Relaxed structures: Si

A second layer was laid on a sheet of pure Si, in different stackings. The atoms and the in-plane lattice relaxed, and the threefold axis kept the layers from sliding.

A sheet of Si, relaxed in rev-vdW-DF2 (VASP):
2
Lattice="-1.9489 -3.3756 0 3.8979 0 0 0 0 13" pbc="T T F"
Si 0 -2.25 6.5
Si 0 0 6.5

A sheet of Si, relaxed in r2SCAN+rVV10 (VASP):
2
Lattice="-1.9386 -3.3578 0 3.8773 0 0 0 0 13" pbc="T T F"
Si 0 -2.239 6.5
Si 0 0 6.5

A sheet of Si, two layers, parallel, Si over Si, relaxed in rev-vdW-DF2 (VASP):
4
Lattice="-2.0634 -3.5739 0 4.1268 0 0 0 0 16.4" pbc="T T F"
Si 0 -2.383 6.993
Si 0 0 6.993
Si 0 -2.383 9.407
Si 0 0 9.407

A sheet of Si, two layers, parallel, Si over Si, relaxed in LDA (ABINIT):
4
Lattice="-2.0377 -3.5294 0 4.0754 0 0 0 0 16.4" pbc="T T F"
Si 0 -2.353 7.007
Si 0 0 7.007
Si 0 -2.353 9.393
Si 0 0 9.393

A sheet of Si, two layers, parallel, Si over a hollow, relaxed in rev-vdW-DF2 (VASP):
4
Lattice="-1.9221 -3.3292 0 3.8442 0 0 0 0 16.4" pbc="T T F"
Si 0 -2.219 6.266
Si 0 0 6.942
Si 0 0 9.458
Si 1.922 -1.11 10.134

A sheet of Si, two layers, parallel, Si over a hollow, relaxed in LDA (ABINIT):
4
Lattice="-1.9006 -3.2919 0 3.8011 0 0 0 0 16.4" pbc="T T F"
Si 0 -2.195 6.303
Si 0 0 6.961
Si 0 0 9.439
Si 1.901 -1.097 10.097

A sheet of Si, two layers, parallel, Si over a hollow, relaxed in r2SCAN+rVV10 (VASP):
4
Lattice="-1.9144 -3.3159 0 3.8289 0 0 0 0 16.4" pbc="T T F"
Si 0 -2.211 6.291
Si 0 0 6.94
Si 0 0 9.46
Si 1.914 -1.105 10.109
